Relaxed structures: WCo

Films of WCo with (11-20) faces were cut to different thicknesses. Each has the bulk's composition, and bare surfaces. The in-plane lattice was held at the bulk's, and all atoms relaxed.

The (11-20) surface of WCo (P-6m2), 4.0 Å film, spin-polarized, relaxed in PBEsol (VASP):
6
Lattice="4.1627 0 0 0 4.6638 0 0 0 15.6901" pbc="T T F"
W 2.081 0.851 6.612
Co 0 2.254 6.674
Co 0 0.037 7.845
W 2.081 3.082 7.845
Co 0 2.254 9.016
W 2.081 0.851 9.078

The (11-20) surface of WCo (P-6m2), 5.4 Å film, spin-polarized, relaxed in PBEsol (VASP):
8
Lattice="4.1627 0 0 0 4.6638 0 0 0 17.0352" pbc="T T F"
W 2.081 0.855 6.673
Co 0 2.22 6.838
Co 0 4.642 7.724
W 2.081 3.165 7.785
W 2.081 0.833 9.25
Co 0 2.31 9.312
Co 0 4.552 10.197
W 2.081 3.187 10.362

The (11-20) surface of WCo (P-6m2), 6.7 Å film, spin-polarized, relaxed in PBEsol (VASP):
10
Lattice="4.1627 0 0 0 4.6638 0 0 0 18.3802" pbc="T T F"
W 2.081 0.824 6.563
Co 0 2.228 6.771
Co 0 0.032 7.795
W 2.081 3.108 7.775
W 2.081 0.812 9.19
Co 0 2.35 9.19
Co 0 0.032 10.585
W 2.081 3.108 10.605
Co 0 2.228 11.609
W 2.081 0.824 11.817

The (11-20) surface of WCo (P-6m2), 8.1 Å film, spin-polarized, relaxed in PBEsol (VASP):
12
Lattice="4.1627 0 0 0 4.6638 0 0 0 19.7253" pbc="T T F"
W 2.081 0.824 6.601
Co 0 2.182 6.833
W 2.081 3.124 7.77
Co 0 4.632 7.798
W 2.081 0.827 9.195
Co 0 2.402 9.273
Co 0 0.07 10.452
W 2.081 3.159 10.531
Co 0 2.3 11.928
W 2.081 0.792 11.956
Co 0 4.514 12.892
W 2.081 3.156 13.124
